Relaxed structures from a DFT study of interstitial Ni in BeO (P63mc)

They can include metastable forms and reference structures, such as a clean host or a free molecule. Learned potentials proposed many of the starting structures, and made any amorphous part.

A periodic cell (Be112NiO112, charge +2, net moment 2 μB), relaxed in r2SCAN with forces of up to 0.10 eV/Å left:
225
Lattice="-1.3454 11.6517 -4.3705 -9.4179 6.991 4.3705 9.4179 -2.3303 8.741" pbc="T T T"
O -1.347 8.538 -2.718
O -2.704 10.874 -2.73
O 0.011 10.873 -2.73
O -4.035 13.206 -2.711
Be -1.346 10.02 -2.115
Be -2.765 12.51 -2.021
O 0.001 3.171 -0.623
O -1.349 5.441 -0.54
O -2.692 7.767 -0.535
O 0 7.767 -0.535
O -4.037 10.092 -0.536
O -1.347 10.094 -0.521
O 1.346 10.093 -0.536
O -5.382 12.422 -0.532
O -2.72 12.418 -0.453
O -6.71 14.739 -0.54
Be -9.244 17.711 -0.097
Be -1.356 3.897 0.001
Be -2.692 6.212 0.001
Be 0.001 6.213 0
Be -4.034 8.536 0.002
Be -1.345 8.526 0.018
Be 1.346 8.535 0.005
Be -5.381 10.875 0.003
Be -2.702 10.86 0.039
Be 0.01 10.859 0.039
Be 2.692 10.873 0.004
Be -6.722 13.195 -0.001
Be -4.061 13.212 0.044
Be -1.346 13.216 0.04
Be -8.038 15.48 0
Ni 0 0.239 0.633
O -4.03 3.881 1.649
O -1.341 3.884 1.646
O 1.342 3.881 1.647
O -5.368 6.212 1.64
O -2.686 6.213 1.649
O 0 6.213 1.648
O -6.703 8.545 1.628
O -4.031 8.541 1.65
O 1.34 8.541 1.65
O 4.021 8.542 1.641
O -8.048 10.9 1.62
O -5.376 10.872 1.65
O -9.416 13.207 1.647
O -6.721 13.209 1.649
O -8.068 15.535 1.647
O -5.379 15.536 1.649
O 2.687 6.21 1.652
O -1.347 8.54 1.655
O -2.693 10.863 1.668
O -0.002 10.864 1.668
O 2.682 10.871 1.652
O -4.043 13.206 1.673
O -1.346 13.204 1.673
O 0 1.569 1.929
Be -2.69 3.123 2.195
Be 0 3.148 2.221
Be 2.692 3.12 2.196
Be -4.018 5.434 2.182
Be -1.341 5.444 2.188
Be 1.341 5.441 2.187
Be 4.023 5.422 2.18
Be -5.353 7.762 2.18
Be -2.686 7.764 2.19
Be -0.003 7.764 2.189
Be 2.672 7.759 2.182
Be -6.71 10.107 2.176
Be -4.034 10.092 2.196
Be -1.346 10.089 2.201
Be 1.34 10.09 2.195
Be 4.007 10.092 2.179
Be -5.382 12.426 2.194
Be -2.692 12.422 2.195
Be 0.001 12.422 2.195
Be -8.057 12.454 2.184
Be -9.407 14.747 2.193
Be -6.714 14.754 2.188
Be -4.04 14.757 2.191
Be -8.021 17.066 2.206
Be 1.419 0.856 2.35
O 4.04 0.773 3.841
O -2.685 3.102 3.844
O 2.685 3.098 3.845
O 5.381 3.105 3.835
O -6.646 5.379 3.796
O -4.015 5.433 3.834
O -1.343 5.435 3.84
O 1.343 5.434 3.84
O 4.02 5.415 3.834
O 5.3 7.71 3.795
O -8.027 7.761 3.752
O -5.38 7.762 3.836
O -2.691 7.765 3.839
O -0.005 7.763 3.839
O 2.669 7.761 3.836
O -6.731 10.092 3.829
O -4.039 10.094 3.841
O -1.348 10.093 3.843
O 1.344 10.094 3.841
O 4.034 10.091 3.836
O -8.068 12.431 3.832
O -5.387 12.421 3.837
O -2.692 12.424 3.84
O 0.001 12.423 3.839
O -6.728 14.756 3.834
O -4.04 14.755 3.839
O 1.374 0.765 3.919
O 0 3.124 3.88
Be 6.554 8.389 4.272
Be -2.697 15.516 4.338
Be 2.716 1.558 4.415
Be 5.381 1.555 4.368
Be -4.026 3.879 4.37
Be -1.345 3.89 4.388
Be 1.346 3.889 4.389
Be 4.03 3.87 4.372
Be -5.326 6.212 4.369
Be -2.677 6.214 4.37
Be -0.001 6.211 4.369
Be 2.679 6.205 4.369
Be 5.347 6.158 4.369
Be -4.025 8.546 4.372
Be -1.346 8.541 4.371
Be 1.329 8.541 4.37
Be 3.98 8.54 4.367
Be -6.687 8.57 4.383
Be -8.06 10.888 4.373
Be -5.377 10.876 4.372
Be -2.691 10.87 4.373
Be -0.004 10.869 4.371
Be 2.68 10.873 4.371
Be -6.726 13.205 4.373
Be -4.041 13.191 4.361
Be -1.345 13.189 4.362
Be 1.349 13.191 4.36
Be -5.39 15.534 4.359
O 6.703 -0.776 6
O 2.699 1.552 6.044
O 5.379 1.552 6.02
O -1.35 3.886 6.039
O 1.35 3.885 6.039
O 4.035 3.88 6.021
O 6.719 3.89 6.017
O -5.376 6.212 6.016
O -2.687 6.212 6.026
O 0 6.212 6.031
O 2.687 6.21 6.024
O 5.376 6.215 6.015
O -6.729 8.543 6.031
O -4.037 8.541 6.02
O -1.345 8.543 6.023
O 1.34 8.542 6.024
O 4.032 8.54 6.014
O -5.388 10.865 6.021
O -2.695 10.87 6.022
O -0.001 10.873 6.02
O 2.693 10.865 6.018
O -4.045 13.184 6.011
O -1.346 13.2 6.025
O 1.355 13.183 6.011
O -2.706 15.505 6.006
Be 6.711 0.787 6.545
Be -2.689 7.769 6.547
Be -0.004 7.769 6.546
Be 2.679 7.764 6.548
Be -1.347 10.098 6.546
Be 1.341 10.097 6.548
Be -2.697 12.414 6.546
Be 0.005 12.415 6.547
Be 2.704 12.413 6.549
Be -4.088 14.717 6.502
Be -1.345 14.737 6.496
Be 4.038 0.772 6.563
Be 0 3.105 6.557
Be 2.696 3.103 6.561
Be 5.376 3.105 6.554
Be 8.059 3.135 6.553
Be -4.025 5.432 6.552
Be -1.345 5.438 6.552
Be 1.344 5.435 6.552
Be 4.028 5.426 6.552
Be 6.712 5.425 6.563
Be 5.331 7.744 6.575
Be -5.364 7.767 6.564
Be -4.038 10.094 6.555
Be 4.02 10.093 6.562
O 8.026 -1.56 8.122
O 4.042 0.77 8.208
O 6.731 0.773 8.2
O -0.001 3.099 8.21
O 2.696 3.103 8.208
O 5.384 3.103 8.204
O -4.038 5.436 8.2
O -1.339 5.441 8.229
O 1.34 5.44 8.229
O 4.039 5.434 8.199
O -2.694 7.769 8.197
O 0.001 7.764 8.219
O 2.695 7.768 8.196
O -1.347 10.103 8.197
O 1.346 10.101 8.198
O -2.695 12.432 8.206
O 0.004 12.431 8.207
O -1.345 14.777 8.204
Be 5.378 1.557 8.739
Be 1.351 3.862 8.708
Be 4.045 3.881 8.729
Be -2.709 6.224 8.715
Be 0 6.223 8.691
Be 2.71 6.222 8.715
Be -1.362 8.557 8.711
Be 1.361 8.557 8.712
Be -2.695 10.866 8.736
Be 0 10.865 8.735
Be 6.687 -0.75 8.752
Be -1.346 13.152 8.753
O 1.361 3.854 10.376
O -1.369 8.572 10.361
O 0 6.223 10.5
Be -1.448 5.38 10.804
Be 1.448 5.379 10.805
Be 0 7.948 10.825
Be 2.742 3.065 10.873
Be 0 6.339 12.175

A periodic cell (Be112NiO112), relaxed in r2SCAN:
225
Lattice="-1.3454 11.6517 -4.3705 -9.4179 6.991 4.3705 9.4179 -2.3303 8.741" pbc="T T T"
Ni -1.345 11.166 -2.786
O -1.344 8.337 -2.691
O -4.103 13.298 -2.717
Be -2.817 12.524 -2.149
Be -1.346 9.603 -1.871
O 0.003 3.132 -0.549
O -1.345 5.439 -0.533
O -2.701 7.742 -0.516
O 0.01 7.743 -0.516
O -4.047 10.089 -0.533
O 1.359 10.089 -0.533
O -5.385 12.428 -0.537
O -2.707 12.438 -0.519
O -6.721 14.755 -0.533
O -1.345 9.983 -0.384
Be 0.002 1.582 -0.027
Be -1.348 3.889 -0.001
Be -2.701 6.191 0.011
Be 0.012 6.192 0.01
Be -4.045 8.538 0.009
Be 1.356 8.537 0.008
Be -5.392 10.876 0.001
Be -2.709 10.87 0.011
Be 0.021 10.869 0.011
Be -6.728 13.204 -0.002
Be -4.05 13.216 0.012
Be -8.066 15.534 -0.007
Be -1.345 8.444 0.117
O -8.998 18.044 1.547
O 0.002 1.656 1.621
O -5.379 6.225 1.643
O -6.717 8.549 1.641
O 4.031 8.55 1.643
O -8.064 10.864 1.646
O -5.378 10.875 1.649
O -1.344 13.201 1.646
O -4.057 3.91 1.651
O -1.354 3.914 1.651
O 1.36 3.914 1.652
O -2.694 6.216 1.658
O 0.006 6.216 1.658
O 2.697 6.226 1.652
O -4.033 8.545 1.658
O -1.346 8.51 1.712
O 1.341 8.544 1.656
O -2.694 10.873 1.657
O 0.004 10.873 1.658
O 2.688 10.871 1.651
O -9.395 13.155 1.651
O -6.72 13.199 1.65
O -4.035 13.204 1.654
O -8.064 15.526 1.655
O -5.368 15.53 1.654
Be 1.473 0.873 2.221
Be -2.714 3.157 2.189
Be 0.003 3.155 2.182
Be 2.718 3.158 2.189
Be -4.043 5.448 2.187
Be -1.345 5.449 2.192
Be 1.355 5.45 2.189
Be 4.047 5.455 2.186
Be -5.383 7.77 2.188
Be -2.704 7.756 2.216
Be 0.012 7.756 2.215
Be 2.691 7.773 2.185
Be -6.721 10.096 2.183
Be -4.037 10.098 2.192
Be -1.345 10.094 2.195
Be 1.347 10.096 2.192
Be 4.036 10.098 2.185
Be -8.054 12.403 2.186
Be -5.377 12.426 2.186
Be -2.688 12.428 2.186
Be 0.001 12.428 2.186
Be -9.365 14.667 2.195
Be -6.711 14.751 2.184
Be -4.028 14.755 2.187
Be -7.953 17.094 2.185
O 4.041 0.775 3.836
O -2.691 3.118 3.842
O 0.002 3.116 3.836
O 2.696 3.119 3.843
O 5.379 3.105 3.836
O -6.684 5.42 3.795
O -4.019 5.439 3.834
O -1.337 5.441 3.84
O 1.347 5.44 3.839
O 4.033 5.439 3.838
O -8.055 7.806 3.795
O -5.375 7.771 3.841
O 2.674 7.767 3.831
O 5.341 7.752 3.795
O -6.716 10.114 3.831
O -4.033 10.101 3.84
O -1.345 10.097 3.841
O 1.341 10.096 3.84
O 4.029 10.1 3.838
O -8.06 12.428 3.836
O -5.376 12.434 3.833
O -2.688 12.427 3.833
O -0.001 12.426 3.833
O -6.721 14.757 3.834
O -4.032 14.759 3.835
O 1.364 0.785 3.852
O -2.694 7.764 3.853
O 0 7.763 3.851
Be -7.983 6.243 4.308
Be 6.641 8.574 4.308
Be 4.049 -0.778 4.372
Be 0.002 1.559 4.364
Be 2.707 1.564 4.384
Be 5.385 1.55 4.368
Be -4.033 3.889 4.373
Be -1.343 3.888 4.374
Be 1.348 3.888 4.373
Be 4.038 3.889 4.373
Be -5.353 6.214 4.373
Be -2.679 6.211 4.38
Be 0.005 6.212 4.38
Be 2.687 6.217 4.371
Be 5.377 6.215 4.364
Be -4.032 8.55 4.378
Be -1.346 8.544 4.378
Be 1.337 8.544 4.378
Be 4.009 8.544 4.371
Be -6.712 8.567 4.369
Be -8.063 10.881 4.37
Be -5.374 10.886 4.373
Be -2.688 10.877 4.374
Be -0.002 10.876 4.373
Be 2.683 10.877 4.372
Be -6.718 13.207 4.372
Be -4.03 13.206 4.366
Be -1.345 13.203 4.366
Be 1.342 13.203 4.366
Be -5.376 15.536 4.369
O 6.31 8.722 5.919
O 6.721 -0.775 6.013
O 5.373 1.54 6.018
O 2.695 1.553 6.026
O 6.705 3.834 6.022
O -1.339 3.879 6.024
O 1.345 3.88 6.022
O 4.032 3.879 6.024
O -5.268 6.215 6.023
O -2.655 6.213 6.027
O 0.006 6.211 6.026
O 2.68 6.208 6.022
O 5.376 6.205 6.026
O -1.346 8.549 6.025
O 1.314 8.546 6.024
O 3.926 8.545 6.022
O -6.658 8.638 6.024
O -4.014 8.558 6.024
O -5.361 10.907 6.023
O -2.686 10.881 6.024
O -0.006 10.878 6.023
O 2.666 10.886 6.021
O -4.029 13.209 6.011
O -1.345 13.2 6.01
O 1.339 13.204 6.012
O -2.693 15.54 6.013
Be 4 10.11 6.548
Be -4.045 14.758 6.535
Be -1.345 14.755 6.542
Be 4.034 0.768 6.558
Be 6.724 0.773 6.552
Be 0.003 3.101 6.555
Be 2.687 3.105 6.558
Be 5.364 3.08 6.556
Be 8.073 3.085 6.556
Be 6.676 5.344 6.566
Be -3.983 5.434 6.56
Be -1.329 5.432 6.559
Be 1.344 5.431 6.557
Be 4.022 5.432 6.555
Be -5.345 7.779 6.551
Be -2.68 7.77 6.556
Be -0.011 7.767 6.558
Be 2.641 7.765 6.559
Be 5.265 7.772 6.555
Be -4.028 10.108 6.556
Be -1.346 10.101 6.557
Be 1.333 10.099 6.555
Be -2.688 12.433 6.555
Be -0.003 12.43 6.554
Be 2.681 12.436 6.555
O 8.059 -1.515 8.167
O 4.033 0.775 8.206
O 6.72 0.792 8.2
O 0.002 3.105 8.204
O 2.69 3.106 8.206
O 5.373 3.101 8.205
O -4.023 5.433 8.21
O -1.341 5.436 8.207
O 1.347 5.434 8.205
O 4.034 5.435 8.204
O -2.688 7.767 8.206
O -0.004 7.767 8.206
O 2.681 7.764 8.21
O -1.345 10.097 8.21
O 1.347 10.094 8.205
O -2.695 12.423 8.211
O 0.005 12.422 8.211
O -1.344 14.732 8.168
Be 6.713 -0.756 8.738
Be 5.373 1.555 8.743
Be -1.342 3.884 8.739
Be 1.345 3.883 8.739
Be 4.033 3.884 8.739
Be -2.686 6.214 8.74
Be 0.002 6.214 8.735
Be 2.69 6.214 8.738
Be -1.347 8.542 8.74
Be 1.342 8.541 8.74
Be -2.695 10.865 8.738
Be 0.005 10.864 8.738
Be -1.344 13.2 8.736
O 1.35 3.887 10.383
O 0.003 6.22 10.376
O -1.348 8.536 10.388
Be 2.701 3.104 10.905
Be -1.345 5.45 10.906
Be 1.35 5.449 10.906
Be 0.003 7.769 10.918

A periodic cell (Be112NiO112, charge -2), relaxed in r2SCAN with forces of up to 0.11 eV/Å left:
225
Lattice="-1.3454 11.6517 -4.3705 -9.4179 6.991 4.3705 9.4179 -2.3303 8.741" pbc="T T T"
O -1.342 8.562 -2.751
O -2.698 10.877 -2.723
O 0.009 10.861 -2.725
O -4.054 13.191 -2.708
Be -1.346 10.108 -2.194
Be -2.699 12.44 -2.186
O -1.344 5.405 -0.602
O 0.012 7.811 -0.583
O -2.711 7.851 -0.627
O -1.345 10.128 -0.552
O 0.022 3.098 -0.549
O -4.051 10.138 -0.546
O 1.352 10.111 -0.54
O -5.399 12.433 -0.535
O -2.685 12.43 -0.528
O -6.737 14.759 -0.54
Be -2.834 6.291 -0.093
Be 0.008 1.551 0.001
Be -1.328 3.886 0.021
Be 0.032 6.249 -0.037
Be -4.059 8.579 0.001
Be -1.355 8.558 -0.017
Be 1.343 8.564 0.001
Be -5.399 10.894 -0.001
Be -2.694 10.887 -0.003
Be 0.005 10.876 -0.003
Be -6.734 13.222 -0.007
Be -4.045 13.178 0.023
Be -1.325 13.176 0.011
Be -8.07 15.548 -0.013
Be -5.382 15.538 0.019
Be -9.426 17.866 -0.008
O -3.28 6.547 1.394
O -1.218 3.633 1.637
O -4.121 3.834 1.579
O 0.331 6.348 1.569
Ni -1.461 6.388 1.568
O -6.783 8.603 1.646
O -4.135 8.712 1.645
O -1.361 8.685 1.619
O -8.09 10.899 1.64
O 2.695 10.897 1.644
O -9.422 13.221 1.629
O -6.734 13.225 1.646
O -8.064 15.542 1.639
O 0.046 1.483 1.651
O 1.388 3.871 1.653
O 2.773 6.221 1.653
O 1.375 8.616 1.652
O 4.037 8.56 1.656
O -5.421 10.929 1.651
O -2.705 10.926 1.654
O 0.009 10.913 1.65
O -4.045 13.197 1.682
O -1.339 13.203 1.667
O -5.384 15.528 1.681
Be 1.37 0.746 2.181
Be 0.083 3.019 2.197
Be 2.715 3.102 2.18
Be -2.724 3.206 2.217
Be 1.417 5.435 2.19
Be 4.067 5.439 2.186
Be -5.431 7.765 2.152
Be 0.034 7.819 2.196
Be 2.693 7.781 2.179
Be -2.835 7.875 2.172
Be -6.749 10.122 2.183
Be 1.351 10.133 2.185
Be 4.033 10.115 2.185
Be -4.076 10.177 2.193
Be -1.354 10.159 2.184
Be -8.078 12.443 2.172
Be -2.695 12.447 2.201
Be 0.009 12.444 2.192
Be -5.401 12.45 2.195
Be -4.053 14.744 2.222
Be -9.418 14.778 2.161
Be -6.732 14.768 2.19
Be -8.064 17.089 2.176
Be -3.53 5.248 2.298
Be -1.62 4.845 2.612
O 1.368 0.767 3.836
O 4.043 0.781 3.827
O 2.709 3.102 3.831
O 5.387 3.107 3.826
O -6.765 5.436 3.835
O 1.4 5.427 3.844
O 4.055 5.44 3.832
O -8.074 7.767 3.828
O -5.396 7.781 3.83
O -2.712 7.778 3.826
O 0.011 7.769 3.85
O 2.692 7.774 3.835
O 5.374 7.78 3.832
O -6.722 10.106 3.836
O -4.042 10.122 3.848
O -1.352 10.111 3.84
O 1.338 10.105 3.838
O 4.028 10.108 3.834
O -8.047 12.424 3.802
O -5.379 12.437 3.844
O -0.013 12.43 3.84
O -6.734 14.766 3.844
O -2.682 3.046 3.936
O 0.045 3.052 3.87
O -4.111 5.424 3.905
O -2.693 12.438 3.851
O -4.049 14.761 3.866
O -1.185 5.288 4.086
Be -2.65 6.118 4.201
Be -5.402 6.216 4.34
Be -1.358 8.53 4.349
Be 4.043 -0.77 4.363
Be 2.703 1.554 4.367
Be 5.388 1.55 4.357
Be 1.362 3.877 4.379
Be 4.042 3.888 4.362
Be 0.059 6.193 4.401
Be 2.712 6.218 4.373
Be 5.382 6.227 4.363
Be -6.727 8.546 4.359
Be -4.049 8.536 4.362
Be 1.344 8.551 4.374
Be 4.03 8.559 4.37
Be 6.718 8.557 4.374
Be -8.068 10.881 4.366
Be -5.384 10.882 4.375
Be -2.695 10.879 4.374
Be -0.007 10.878 4.37
Be 2.682 10.887 4.371
Be -6.723 13.21 4.378
Be -4.039 13.211 4.382
Be -1.348 13.209 4.385
Be -5.392 15.547 4.376
Be -1.305 3.77 4.521
O 6.72 -0.766 6.02
O 2.692 1.568 6.012
O 5.379 1.555 5.996
O 1.342 3.889 6.03
O 4.022 3.901 5.997
O 6.718 3.897 5.996
O -5.39 6.223 6.027
O -2.679 6.203 6.028
O 2.693 6.225 6.023
O 5.371 6.235 5.995
O -6.715 8.542 6.02
O -4.034 8.541 6.018
O -1.346 8.544 6.013
O 1.343 8.552 6.024
O 4.025 8.552 6.016
O -5.361 10.873 6.025
O -2.689 10.875 6.023
O -0.008 10.876 6.019
O 2.669 10.873 6.017
O -4.018 13.208 6.028
O -1.359 13.205 6.029
O 1.305 13.208 6.012
O -2.717 15.547 6.028
O -1.339 3.83 6.122
O 0.033 6.23 6.064
Be 4.035 0.79 6.546
Be 5.359 3.109 6.522
Be 8.066 3.108 6.537
Be -4.026 5.448 6.529
Be -1.344 5.439 6.544
Be 6.723 5.47 6.515
Be -2.687 7.741 6.527
Be -5.376 7.762 6.544
Be -4.026 10.088 6.549
Be -1.346 10.093 6.546
Be 1.342 10.105 6.55
Be -0.009 12.435 6.55
Be 2.664 12.454 6.538
Be 6.724 0.789 6.559
Be 0.016 3.095 6.599
Be 2.69 3.118 6.559
Be 1.354 5.442 6.574
Be 4.037 5.45 6.555
Be 0 7.772 6.557
Be 2.689 7.776 6.555
Be 5.372 7.784 6.552
Be 4.03 10.115 6.551
Be -2.687 12.428 6.557
Be -4.045 14.769 6.555
Be -1.377 14.769 6.557
O 5.317 3.087 8.119
O 8.066 -1.544 8.212
O 4.009 0.77 8.182
O 6.723 0.781 8.201
O -0.007 3.104 8.231
O 2.657 3.104 8.185
O -4.036 5.442 8.206
O -1.348 5.443 8.216
O 1.343 5.441 8.218
O 4.027 5.468 8.188
O -2.689 7.771 8.193
O -0.003 7.777 8.206
O 2.678 7.784 8.201
O -1.348 10.099 8.195
O 1.337 10.106 8.199
O -2.692 12.433 8.2
O -0.006 12.433 8.196
O -1.366 14.766 8.205
Be 2.681 1.567 8.737
Be 5.354 1.566 8.719
Be -1.352 3.894 8.749
Be -2.693 6.221 8.734
Be -0.006 6.22 8.742
Be 2.684 6.227 8.748
Be -1.351 8.545 8.733
Be 1.336 8.556 8.74
Be -2.691 10.879 8.732
Be -0.005 10.884 8.73
Be -1.346 13.215 8.728
Be 6.718 -0.754 8.765
Be 1.339 3.886 8.76
Be 4.006 3.9 8.789
O 3.779 3.987 10.334
O 1.26 3.895 10.396
O -0.024 6.228 10.39
O -1.354 8.544 10.37
Be 2.651 3.137 10.913
Be 1.326 5.448 10.917
Be -1.358 5.452 10.931
Be -0.007 7.779 10.923

A periodic cell (Be112NiO112, charge -1, net moment 1 μB), relaxed in r2SCAN with forces of up to 0.12 eV/Å left:
225
Lattice="-1.3454 11.6517 -4.3705 -9.4179 6.991 4.3705 9.4179 -2.3303 8.741" pbc="T T T"
Ni -1.394 11.106 -2.776
O -1.288 8.306 -2.73
O -4.117 13.342 -2.716
Be -2.809 12.555 -2.175
Be -1.673 9.535 -1.831
O 0.003 3.137 -0.553
O -1.342 5.439 -0.531
O -2.696 7.723 -0.479
O 0.02 7.737 -0.509
O -4.071 10.096 -0.478
O 1.37 10.086 -0.528
O -5.387 12.433 -0.535
O -2.709 12.441 -0.527
O -6.721 14.758 -0.535
O -1.305 9.988 -0.344
Be -0.001 1.579 -0.026
Be -1.348 3.893 -0.004
Be -2.699 6.19 0.014
Be 0.013 6.196 0.008
Be -4.038 8.541 0.014
Be 1.354 8.537 0.008
Be -5.396 10.877 -0.005
Be -2.692 10.85 -0.006
Be 0.018 10.853 0.002
Be -6.725 13.204 -0.007
Be -4.049 13.211 0.003
Be -8.068 15.534 -0.006
Be -1.329 8.453 0.122
O -0.001 1.675 1.618
O -5.385 6.229 1.643
O 2.695 6.227 1.646
O -6.72 8.549 1.64
O 4.031 8.552 1.636
O -8.065 10.865 1.645
O -6.718 13.2 1.648
O -1.345 13.201 1.644
O -9.039 18.019 1.56
O -4.066 3.924 1.652
O -1.355 3.925 1.651
O 1.36 3.918 1.651
O -2.697 6.212 1.669
O 0.006 6.217 1.661
O -4.037 8.541 1.67
O -1.342 8.505 1.725
O 1.346 8.545 1.659
O -5.387 10.878 1.658
O -2.692 10.875 1.666
O 0.014 10.875 1.668
O 2.694 10.873 1.653
O -9.384 13.15 1.653
O -4.036 13.205 1.652
O -8.048 15.523 1.652
O -5.368 15.533 1.653
Be 1.435 0.846 2.209
Be 2.71 3.148 2.186
Be -2.722 3.175 2.19
Be 0 3.162 2.179
Be 4.04 5.449 2.176
Be -4.05 5.454 2.19
Be -1.346 5.453 2.193
Be 1.354 5.452 2.188
Be -5.387 7.773 2.189
Be -2.704 7.756 2.215
Be 0.015 7.758 2.218
Be 2.695 7.775 2.19
Be -6.724 10.097 2.182
Be -4.038 10.101 2.184
Be -1.341 10.095 2.188
Be 1.351 10.098 2.194
Be 4.04 10.098 2.189
Be -8.054 12.405 2.184
Be -5.378 12.426 2.183
Be -2.689 12.424 2.179
Be 0.001 12.424 2.183
Be -9.365 14.688 2.193
Be -6.712 14.752 2.182
Be -4.031 14.755 2.182
Be -7.985 17.084 2.19
O 1.359 0.782 3.849
O 4.039 0.776 3.836
O -2.693 3.126 3.845
O -0.001 3.118 3.835
O 2.689 3.113 3.839
O 5.376 3.108 3.835
O -6.692 5.423 3.797
O -4.027 5.443 3.838
O -1.34 5.444 3.843
O 1.342 5.439 3.836
O 4.018 5.429 3.815
O 5.341 7.746 3.774
O -8.06 7.804 3.794
O -5.38 7.772 3.843
O 2.678 7.766 3.832
O -6.721 10.11 3.832
O -4.036 10.101 3.839
O -1.344 10.098 3.842
O 1.345 10.095 3.842
O 4.035 10.101 3.838
O -8.058 12.426 3.836
O -5.377 12.433 3.832
O -2.689 12.427 3.829
O -0.002 12.428 3.832
O -6.717 14.757 3.833
O -4.033 14.759 3.83
O -2.696 7.765 3.857
O 0.002 7.764 3.855
Be -8.009 6.238 4.325
Be 5.363 6.208 4.345
Be 6.635 8.603 4.283
Be 4.047 -0.779 4.372
Be -0.003 1.551 4.355
Be 2.697 1.557 4.377
Be 5.38 1.556 4.368
Be -4.036 3.89 4.374
Be -1.345 3.888 4.372
Be 1.344 3.886 4.371
Be 4.031 3.887 4.37
Be -5.367 6.215 4.377
Be -2.685 6.213 4.38
Be 0.004 6.213 4.38
Be 2.686 6.217 4.37
Be -1.346 8.546 4.377
Be 1.347 8.543 4.383
Be 4.027 8.537 4.408
Be -6.722 8.562 4.371
Be -4.037 8.55 4.377
Be -8.066 10.881 4.369
Be -5.377 10.883 4.367
Be -2.689 10.876 4.369
Be 0 10.875 4.372
Be 2.69 10.873 4.377
Be -6.72 13.208 4.369
Be -4.031 13.205 4.361
Be -1.346 13.203 4.362
Be 1.342 13.203 4.365
Be -5.378 15.538 4.366
O 6.249 8.854 5.817
O 6.718 -0.766 6.003
O 2.692 1.55 6.024
O 5.371 1.546 6.017
O 6.701 3.848 6.027
O -1.341 3.881 6.022
O 1.339 3.878 6.021
O 4.016 3.866 6.019
O -5.287 6.215 6.023
O -2.665 6.216 6.026
O -0.002 6.212 6.026
O 2.662 6.204 6.017
O 5.308 6.151 5.966
O 1.313 8.546 6.026
O 3.928 8.546 6.027
O -6.675 8.625 6.023
O -4.023 8.557 6.023
O -1.35 8.55 6.024
O -5.367 10.899 6.015
O -2.689 10.879 6.018
O -0.007 10.876 6.019
O 2.666 10.89 6.022
O -4.033 13.205 6.001
O -1.346 13.198 6.001
O 1.338 13.207 6.008
O -2.693 15.542 6.002
Be 0 3.099 6.55
Be 4.003 5.428 6.542
Be 4.014 10.086 6.541
Be -4.046 14.756 6.531
Be -1.345 14.752 6.538
Be 4.035 0.771 6.557
Be 6.722 0.782 6.552
Be 2.684 3.1 6.555
Be 5.367 3.096 6.555
Be 8.068 3.106 6.555
Be -3.997 5.437 6.558
Be -1.336 5.435 6.556
Be 1.339 5.433 6.554
Be 6.672 5.427 6.561
Be 5.531 7.684 6.597
Be -5.36 7.776 6.55
Be -2.686 7.774 6.556
Be -0.01 7.771 6.556
Be 2.671 7.769 6.556
Be -4.032 10.109 6.556
Be -1.348 10.104 6.558
Be 1.338 10.098 6.553
Be -2.688 12.433 6.553
Be -0.002 12.429 6.552
Be 2.681 12.435 6.554
O 8.064 -1.486 8.13
O -1.34 14.728 8.15
O 4.033 0.775 8.206
O 6.718 0.8 8.197
O 0 3.106 8.198
O 2.687 3.105 8.204
O 5.369 3.103 8.207
O -4.023 5.436 8.206
O -1.343 5.438 8.201
O 1.343 5.434 8.201
O 4.032 5.435 8.202
O -2.692 7.771 8.203
O -0.008 7.771 8.204
O 2.673 7.764 8.213
O -1.347 10.101 8.21
O 1.346 10.095 8.204
O -2.696 12.423 8.197
O 0.014 12.419 8.196
Be 6.715 -0.752 8.743
Be 5.371 1.56 8.742
Be -1.344 3.885 8.734
Be 1.345 3.884 8.735
Be 4.032 3.889 8.736
Be -2.69 6.219 8.736
Be 0.003 6.219 8.729
Be 2.692 6.217 8.733
Be -1.349 8.549 8.74
Be 1.343 8.542 8.737
Be -2.697 10.879 8.749
Be 0.006 10.87 8.742
Be -1.338 13.2 8.749
O 1.348 3.889 10.377
O 0.005 6.226 10.365
O -1.35 8.543 10.386
Be 2.695 3.105 10.909
Be 1.347 5.449 10.905
Be -1.346 5.46 10.892
Be 0 7.775 10.916
